Relaxed structures: MnPdNi2

In MnPdNi2, every Mn atom was replaced by Co or Ru. Each began in the structure of MnPdNi2, and the atoms and the lattice relaxed within its symmetry.

MnPdNi2 (P4/mmm), spin-polarized, relaxed in LDA (VASP):
{"group": "P4/mmm", "cell": {"a": 3.598, "c": 3.566}, "sites": [["Mn", "1a", 0, 0, 0], ["Ni", "2e", 0, 0.5, 0.5], ["Pd", "1c", 0.5, 0.5, 0]]}

MnPdNi2 (P4/mmm), spin-polarized, relaxed in r2SCAN-L (VASP):
{"group": "P4/mmm", "cell": {"a": 3.71, "c": 3.67}, "sites": [["Mn", "1a", 0, 0, 0], ["Ni", "2e", 0, 0.5, 0.5], ["Pd", "1c", 0.5, 0.5, 0]]}

MnPdNi2 (P4/mmm), spin-polarized, relaxed in r2SCAN+rVV10 (our DFT code):
{"group": "P4/mmm", "cell": {"a": 3.677, "c": 3.647}, "sites": [["Mn", "1a", 0, 0, 0], ["Ni", "2e", 0, 0.5, 0.5], ["Pd", "1c", 0.5, 0.5, 0]]}

MnPdNi2 (P4/mmm), spin-polarized, relaxed in HISS (our DFT code):
{"group": "P4/mmm", "cell": {"a": 3.746, "c": 3.969}, "sites": [["Mn", "1a", 0, 0, 0], ["Ni", "2e", 0, 0.5, 0.5], ["Pd", "1c", 0.5, 0.5, 0]]}

MnPdNi2 (P4/mmm), spin-polarized, relaxed in HSE06 (our DFT code) (doubtful: it relaxed to a cell whose proportions differ from the given one's by over 8%):
{"group": "P4/mmm", "cell": {"a": 3.666, "c": 3.97}, "sites": [["Mn", "1a", 0, 0, 0], ["Ni", "2e", 0, 0.5, 0.5], ["Pd", "1c", 0.5, 0.5, 0]]}

CoPdNi2 (P4/mmm), spin-polarized, relaxed in r2SCAN (our DFT code):
{"group": "P4/mmm", "cell": {"a": 3.636, "c": 3.608}, "sites": [["Co", "1a", 0, 0, 0], ["Ni", "2e", 0, 0.5, 0.5], ["Pd", "1c", 0.5, 0.5, 0]]}

CoPdNi2 (P4/mmm), spin-polarized, relaxed in PBEsol (our DFT code):
{"group": "P4/mmm", "cell": {"a": 3.598, "c": 3.574}, "sites": [["Co", "1a", 0, 0, 0], ["Ni", "2e", 0, 0.5, 0.5], ["Pd", "1c", 0.5, 0.5, 0]]}

CoPdNi2 (P4/mmm), spin-polarized, relaxed in LDA (VASP):
{"group": "P4/mmm", "cell": {"a": 3.559, "c": 3.539}, "sites": [["Co", "1a", 0, 0, 0], ["Ni", "2e", 0, 0.5, 0.5], ["Pd", "1c", 0.5, 0.5, 0]]}

CoPdNi2 (P4/mmm), spin-polarized, relaxed in r2SCAN+rVV10 (our DFT code):
{"group": "P4/mmm", "cell": {"a": 3.672, "c": 3.495}, "sites": [["Co", "1a", 0, 0, 0], ["Ni", "2e", 0, 0.5, 0.5], ["Pd", "1c", 0.5, 0.5, 0]]}

CoPdNi2 (P4/mmm), spin-polarized, relaxed in HISS (our DFT code) (doubtful: it relaxed to a cell whose proportions differ from the given one's by over 8%):
{"group": "P4/mmm", "cell": {"a": 3.585, "c": 4.072}, "sites": [["Co", "1a", 0, 0, 0], ["Ni", "2e", 0, 0.5, 0.5], ["Pd", "1c", 0.5, 0.5, 0]]}

CoPdNi2 (P4/mmm), spin-polarized, relaxed in HSE06 (our DFT code) (doubtful: it relaxed to a cell whose proportions differ from the given one's by over 8%):
{"group": "P4/mmm", "cell": {"a": 3.59, "c": 3.983}, "sites": [["Co", "1a", 0, 0, 0], ["Ni", "2e", 0, 0.5, 0.5], ["Pd", "1c", 0.5, 0.5, 0]]}

RuPdNi2 (P4/mmm), relaxed in PBEsol (our DFT code):
{"group": "P4/mmm", "cell": {"a": 3.732, "c": 3.508}, "sites": [["Ni", "2e", 0, 0.5, 0.5], ["Pd", "1c", 0.5, 0.5, 0], ["Ru", "1a", 0, 0, 0]]}

RuPdNi2 (P4/mmm), relaxed in LDA (VASP):
{"group": "P4/mmm", "cell": {"a": 3.703, "c": 3.476}, "sites": [["Ni", "2e", 0, 0.5, 0.5], ["Pd", "1c", 0.5, 0.5, 0], ["Ru", "1a", 0, 0, 0]]}

RuPdNi2 (P4/mmm), relaxed in r2SCAN-L (VASP) (doubtful: a missing or small moment may come from starting with too little spin, or none):
{"group": "P4/mmm", "cell": {"a": 3.787, "c": 3.525}, "sites": [["Ni", "2e", 0, 0.5, 0.5], ["Pd", "1c", 0.5, 0.5, 0], ["Ru", "1a", 0, 0, 0]]}

RuPdNi2 (P4/mmm), relaxed in r2SCAN+rVV10 (our DFT code) (doubtful: a missing or small moment may come from starting with too little spin, or none):
{"group": "P4/mmm", "cell": {"a": 3.753, "c": 3.477}, "sites": [["Ni", "2e", 0, 0.5, 0.5], ["Pd", "1c", 0.5, 0.5, 0], ["Ru", "1a", 0, 0, 0]]}

RuPdNi2 (P4/mmm), relaxed in HISS (our DFT code) (doubtful: a missing or small moment may come from starting with too little spin, or none):
{"group": "P4/mmm", "cell": {"a": 3.746, "c": 3.482}, "sites": [["Ni", "2e", 0, 0.5, 0.5], ["Pd", "1c", 0.5, 0.5, 0], ["Ru", "1a", 0, 0, 0]]}

RuPdNi2 (P4/mmm), relaxed in HSE06 (our DFT code) (doubtful: a missing or small moment may come from starting with too little spin, or none):
{"group": "P4/mmm", "cell": {"a": 3.759, "c": 3.481}, "sites": [["Ni", "2e", 0, 0.5, 0.5], ["Pd", "1c", 0.5, 0.5, 0], ["Ru", "1a", 0, 0, 0]]}

RuPdNi2 (P4/mmm), held on the lattice of MnPdNi2, spin-polarized, relaxed in r2SCAN (our DFT code):
{"group": "P4/mmm", "cell": {"a": 3.691, "c": 3.663}, "sites": [["Ni", "2e", 0, 0.5, 0.5], ["Pd", "1c", 0.5, 0.5, 0], ["Ru", "1a", 0, 0, 0]]}

RuPdNi2 (P4/mmm), held on the lattice of MnPdNi2, spin-polarized, relaxed in PBEsol (our DFT code):
{"group": "P4/mmm", "cell": {"a": 3.642, "c": 3.619}, "sites": [["Ni", "2e", 0, 0.5, 0.5], ["Pd", "1c", 0.5, 0.5, 0], ["Ru", "1a", 0, 0, 0]]}

RuPdNi2 (P4/mmm), held on the lattice of MnPdNi2, spin-polarized, relaxed in LDA (VASP):
{"group": "P4/mmm", "cell": {"a": 3.597, "c": 3.567}, "sites": [["Ni", "2e", 0, 0.5, 0.5], ["Pd", "1c", 0.5, 0.5, 0], ["Ru", "1a", 0, 0, 0]]}

RuPdNi2 (P4/mmm), held on the lattice of MnPdNi2, spin-polarized, relaxed in r2SCAN-L (VASP):
{"group": "P4/mmm", "cell": {"a": 3.709, "c": 3.671}, "sites": [["Ni", "2e", 0, 0.5, 0.5], ["Pd", "1c", 0.5, 0.5, 0], ["Ru", "1a", 0, 0, 0]]}

RuPdNi2 (P4/mmm), held on the lattice of MnPdNi2, spin-polarized, relaxed in r2SCAN+rVV10 (our DFT code):
{"group": "P4/mmm", "cell": {"a": 3.676, "c": 3.649}, "sites": [["Ni", "2e", 0, 0.5, 0.5], ["Pd", "1c", 0.5, 0.5, 0], ["Ru", "1a", 0, 0, 0]]}

RuPdNi2 (P4/mmm), held on the lattice of MnPdNi2, spin-polarized, relaxed in HISS (our DFT code):
{"group": "P4/mmm", "cell": {"a": 3.746, "c": 3.969}, "sites": [["Ni", "2e", 0, 0.5, 0.5], ["Pd", "1c", 0.5, 0.5, 0], ["Ru", "1a", 0, 0, 0]]}

RuPdNi2 (P4/mmm), held on the lattice of MnPdNi2, spin-polarized, relaxed in HSE06 (our DFT code) (doubtful: it relaxed to a cell whose proportions differ from the given one's by over 8%):
{"group": "P4/mmm", "cell": {"a": 3.666, "c": 3.971}, "sites": [["Ni", "2e", 0, 0.5, 0.5], ["Pd", "1c", 0.5, 0.5, 0], ["Ru", "1a", 0, 0, 0]]}
